Relaxed structures: Cd4Zn2S3Te3

One point defect at a time was put into Cd4Zn2S3Te3: S vacancy (next to 3 Cd and 1 Zn); Cd vacancy (site 2 of 4); Cd vacancy (site 3 of 4). The perfect cell has 24 atoms. Its lattice was held, and the atoms relaxed.

Cd4Zn2S3Te3 (P1), relaxed in r2SCAN:
24
Lattice="0 8.5618 0 2.4753 -4.2809 -7.0813 -11.0517 2.1405 0.0308" pbc="T T T"
Zn -0.917 -2.14 -6.992
Zn -0.917 2.14 -6.992
Zn -8.574 2.14 -6.88
Zn -8.574 6.421 -6.88
S 1.362 -2.141 -6.296
Te -2.341 0 -6.327
S 1.362 2.14 -6.296
Te -2.341 4.281 -6.327
S -6.333 2.141 -6.149
S -6.333 6.422 -6.149
Cd -9.7 -0.001 -3.708
Cd -9.7 4.28 -3.708
Cd -2.407 0.001 -3.585
Cd -2.407 4.281 -3.585
Cd -6.33 2.141 -3.543
Cd -6.33 6.421 -3.543
S -7.403 4.281 -2.63
S -7.403 8.562 -2.63
Te 0.119 -0.001 -2.468
Te -3.749 2.141 -2.514
Te 0.119 4.28 -2.468
Te -3.749 6.422 -2.514
Cd -7.619 4.281 -0.047
Cd -7.619 8.562 -0.047

Cd4Zn2S3Te3 (P1), relaxed in r2SCAN+rVV10:
24
Lattice="0 8.5118 0 2.4629 -4.2559 -7.051 -10.9875 2.1279 0.0339" pbc="T T T"
Zn -0.909 -2.128 -6.964
Zn -0.909 2.128 -6.964
Zn -8.527 2.128 -6.841
Zn -8.527 6.384 -6.841
S 1.359 -2.128 -6.273
Te -2.329 0 -6.306
S 1.359 2.128 -6.273
Te -2.329 4.256 -6.306
S -6.293 2.128 -6.114
S -6.293 6.384 -6.114
Cd -9.644 -0.001 -3.696
Cd -9.644 4.255 -3.696
Cd -2.386 0.001 -3.576
Cd -2.386 4.257 -3.576
Cd -6.294 2.128 -3.523
Cd -6.294 6.384 -3.523
S -7.36 4.256 -2.61
S -7.36 8.512 -2.61
Te 0.124 -0.001 -2.451
Te -3.724 2.129 -2.504
Te 0.124 4.255 -2.451
Te -3.724 6.384 -2.504
Cd -7.581 4.256 -0.041
Cd -7.581 8.512 -0.041

A neutral S vacancy (next to 3 Cd and 1 Zn) in Cd4Zn2S3Te3 (P1), 24-atom cell, relaxed in r2SCAN:
23
Lattice="0 8.5618 0 2.4753 -4.2809 -7.0813 -11.0517 2.1405 0.0308" pbc="T T T"
Zn -0.926 -2.201 -7.043
Zn -0.886 2.203 -6.982
Zn 2.407 4.286 -6.911
Zn -8.342 2.111 -6.426
Te -2.238 0.004 -6.251
S 1.296 -2.243 -6.228
S -6.279 -2.12 -6.234
S 1.331 2.247 -6.195
Te -2.309 4.273 -6.111
Cd -6.754 2.122 -4.318
Cd 1.2 6.31 -3.666
Cd -9.767 4.407 -3.614
Cd -6.257 6.444 -3.576
Cd -2.476 0.143 -3.481
Cd -2.422 4.13 -3.281
S -7.434 0.002 -2.772
S -7.363 4.276 -2.801
Te -4.151 2.114 -2.561
Te 0.099 0.025 -2.474
Te -3.708 6.444 -2.488
Te 0.108 4.268 -2.106
Cd -7.228 3.861 -0.351
Cd -7.254 8.969 -0.318

A neutral S vacancy (next to 3 Cd and 1 Zn) in Cd4Zn2S3Te3 (P1), 24-atom cell, relaxed in PBEsol:
23
Lattice="0 8.4841 0 2.4514 -4.242 -7.0099 -10.9594 2.121 0.0255" pbc="T T T"
Zn -0.916 -2.182 -6.959
Zn -0.876 2.183 -6.914
Zn -8.562 6.368 -6.818
Zn -8.298 2.101 -6.363
S 1.296 -2.214 -6.168
S -6.221 -2.1 -6.175
Te -2.214 0.006 -6.188
S 1.331 2.215 -6.137
Te -2.286 4.231 -6.042
Cd -6.706 2.101 -4.276
Cd -9.677 4.37 -3.582
Cd 1.181 6.246 -3.628
Cd -6.198 6.393 -3.545
Cd -2.466 0.164 -3.444
Cd -2.424 4.069 -3.245
S -7.379 0.005 -2.755
S -7.292 4.238 -2.787
Te 0.094 0.027 -2.458
Te -4.166 2.089 -2.523
Te -3.669 6.388 -2.474
Te 0.087 4.222 -2.089
Cd -7.155 3.819 -0.356
Cd -7.179 8.892 -0.32

A neutral S vacancy (next to 3 Cd and 1 Zn) in Cd4Zn2S3Te3 (P1), 24-atom cell, relaxed in r2SCAN+rVV10:
23
Lattice="0 8.5118 0 2.4629 -4.2559 -7.051 -10.9875 2.1279 0.0339" pbc="T T T"
Zn -0.929 -2.184 -7.008
Zn -0.878 2.184 -6.954
Zn 2.398 4.26 -6.88
Zn -8.277 2.103 -6.402
S 1.295 -2.216 -6.214
S -6.25 -2.109 -6.189
Te -2.236 0.009 -6.223
S 1.337 2.217 -6.179
Te -2.295 4.242 -6.077
Cd -6.671 2.108 -4.312
Cd 1.191 6.274 -3.665
Cd -9.703 4.382 -3.608
Cd -2.458 0.152 -3.464
Cd -6.226 6.41 -3.547
Cd -2.401 4.094 -3.261
S -7.392 0.015 -2.755
S -7.313 4.24 -2.788
Te 0.105 0.027 -2.462
Te -4.146 2.1 -2.547
Te -3.681 6.405 -2.48
Te 0.119 4.242 -2.096
Cd -7.22 3.861 -0.335
Cd -7.235 8.894 -0.298

A neutral Cd vacancy (site 2 of 4) in Cd4Zn2S3Te3 (P1), 24-atom cell, relaxed in r2SCAN:
23
Lattice="0 8.5618 0 2.4753 -4.2809 -7.0813 -11.0517 2.1405 0.0308" pbc="T T T"
Zn -0.812 -2.153 -7.03
Zn -0.883 2.143 -6.957
Zn -8.605 2.06 -6.94
Zn -8.613 6.484 -6.927
S 1.386 -2.146 -6.413
Te -2.336 -0.027 -6.334
S 1.353 2.139 -6.263
Te -2.334 4.301 -6.315
S -6.357 2.137 -6.129
S -6.364 6.429 -6.121
Cd 1.268 2.138 -3.668
Cd -2.251 -0.057 -3.539
Cd -6.437 2.07 -3.521
Cd -2.263 4.328 -3.522
Cd -6.497 6.516 -3.518
Te -3.713 2.131 -2.588
S -7.425 4.281 -2.611
S -7.565 8.588 -2.58
Te 0.291 -0.307 -2.523
Te 0.286 4.587 -2.524
Te -3.807 6.427 -2.513
Cd -7.678 4.281 -0.023
Cd -7.672 8.566 -0.046

A neutral Cd vacancy (site 2 of 4) in Cd4Zn2S3Te3 (P1), 24-atom cell, relaxed in PBEsol:
23
Lattice="0 8.4841 0 2.4514 -4.242 -7.0099 -10.9594 2.121 0.0255" pbc="T T T"
Zn -0.806 -2.134 -6.959
Zn -8.54 2.051 -6.884
Zn -0.879 2.122 -6.881
Zn -8.547 6.417 -6.87
S 1.377 -2.126 -6.334
Te -2.326 -0.03 -6.277
Te -2.327 4.264 -6.259
S 1.342 2.12 -6.194
S -6.303 2.121 -6.072
S -6.309 6.37 -6.062
Cd 1.244 2.117 -3.614
Cd -2.216 -0.06 -3.502
Cd -6.382 2.046 -3.485
Cd -2.24 4.29 -3.484
Cd -6.447 6.463 -3.482
Te -3.681 2.106 -2.567
S -7.367 4.243 -2.586
S -7.555 8.513 -2.572
Te 0.313 -0.349 -2.509
Te 0.299 4.586 -2.513
Te -3.782 6.373 -2.488
Cd -7.6 8.489 -0.05
Cd -7.613 4.244 -0.021

A neutral Cd vacancy (site 2 of 4) in Cd4Zn2S3Te3 (P1), 24-atom cell, relaxed in r2SCAN+rVV10:
23
Lattice="0 8.5118 0 2.4629 -4.2559 -7.051 -10.9875 2.1279 0.0339" pbc="T T T"
Zn -0.8 -2.141 -6.992
Zn -8.559 2.053 -6.905
Zn -0.878 2.129 -6.931
Zn 2.422 4.315 -6.93
S 1.386 -2.133 -6.353
Te -2.326 -0.029 -6.31
Te -2.324 4.276 -6.289
S 1.35 2.126 -6.238
S -6.315 2.128 -6.099
S -6.323 6.39 -6.093
Cd 1.252 2.123 -3.651
Cd -2.226 -0.06 -3.527
Cd -6.395 2.058 -3.506
Cd -2.244 4.303 -3.506
Cd -6.469 6.483 -3.507
Te -3.686 2.114 -2.571
S -7.382 4.257 -2.596
S -7.545 8.543 -2.575
Te 0.308 -0.329 -2.517
Te 0.3 4.578 -2.517
Te -3.792 6.391 -2.504
Cd -7.636 4.257 -0.021
Cd -7.624 8.517 -0.045

A neutral Cd vacancy (site 3 of 4) in Cd4Zn2S3Te3 (P1), 24-atom cell, relaxed in r2SCAN:
23
Lattice="0 8.5618 0 2.4753 -4.2809 -7.0813 -11.0517 2.1405 0.0308" pbc="T T T"
Zn -0.847 2.134 -7.035
Zn -0.85 -2.141 -6.935
Zn -8.51 2.144 -6.856
Zn -8.457 6.412 -6.9
S 1.415 -2.142 -6.305
Te -2.343 -0.005 -6.331
S 1.392 2.139 -6.321
Te -2.331 4.286 -6.313
S -6.302 2.144 -6.128
S -6.311 6.423 -6.133
Cd -9.486 -0.045 -3.708
Cd -9.562 4.305 -3.712
Cd -2.481 -0.16 -3.53
Cd -6.463 2.155 -3.467
Cd -2.484 4.443 -3.517
S -7.331 4.352 -2.628
S -7.276 8.503 -2.606
Te 0.1 -0.029 -2.545
Te -3.733 2.143 -2.503
Te 0.086 4.299 -2.493
Te -4.148 6.429 -2.501
Cd -7.772 4.198 -0.141
Cd -7.756 8.648 -0.125

A neutral Cd vacancy (site 3 of 4) in Cd4Zn2S3Te3 (P1), 24-atom cell, relaxed in PBEsol:
23
Lattice="0 8.4841 0 2.4514 -4.242 -7.0099 -10.9594 2.121 0.0255" pbc="T T T"
Zn -0.839 2.115 -6.965
Zn -0.839 -2.121 -6.86
Zn -8.434 2.125 -6.79
Zn -8.381 6.354 -6.829
Te -2.335 -0.004 -6.274
S 1.386 2.12 -6.255
Te -2.323 4.247 -6.258
S 1.413 -2.125 -6.237
S -6.232 2.125 -6.075
S -6.239 6.365 -6.063
Cd -9.407 -0.04 -3.664
Cd -9.492 4.259 -3.669
Cd -2.48 -0.176 -3.491
Cd -2.486 4.424 -3.48
Cd -6.415 2.136 -3.436
S -7.258 4.333 -2.62
S -7.194 8.403 -2.596
Te 0.086 -0.035 -2.52
Te -3.708 2.125 -2.479
Te 0.071 4.262 -2.475
Te -4.174 6.372 -2.475
Cd -7.692 4.157 -0.152
Cd -7.676 8.573 -0.135

A neutral Cd vacancy (site 3 of 4) in Cd4Zn2S3Te3 (P1), 24-atom cell, relaxed in r2SCAN+rVV10:
23
Lattice="0 8.5118 0 2.4629 -4.2559 -7.051 -10.9875 2.1279 0.0339" pbc="T T T"
Zn -0.851 2.122 -7.022
Zn -0.844 -2.129 -6.91
Zn -8.401 6.374 -6.859
Zn -8.458 2.133 -6.82
S 1.414 -2.132 -6.283
Te -2.334 -0.005 -6.305
S 1.383 2.128 -6.305
Te -2.322 4.261 -6.287
S -6.257 2.132 -6.09
S -6.265 6.386 -6.069
Cd -9.418 -0.053 -3.695
Cd -9.508 4.282 -3.703
Cd -2.462 -0.177 -3.514
Cd -2.478 4.434 -3.503
Cd -6.426 2.146 -3.441
S -7.28 4.349 -2.616
S -7.215 8.434 -2.588
Te 0.112 -0.035 -2.53
Te -3.704 2.128 -2.497
Te 0.083 4.275 -2.48
Te -4.17 6.395 -2.506
Cd -7.724 4.173 -0.134
Cd -7.707 8.6 -0.114
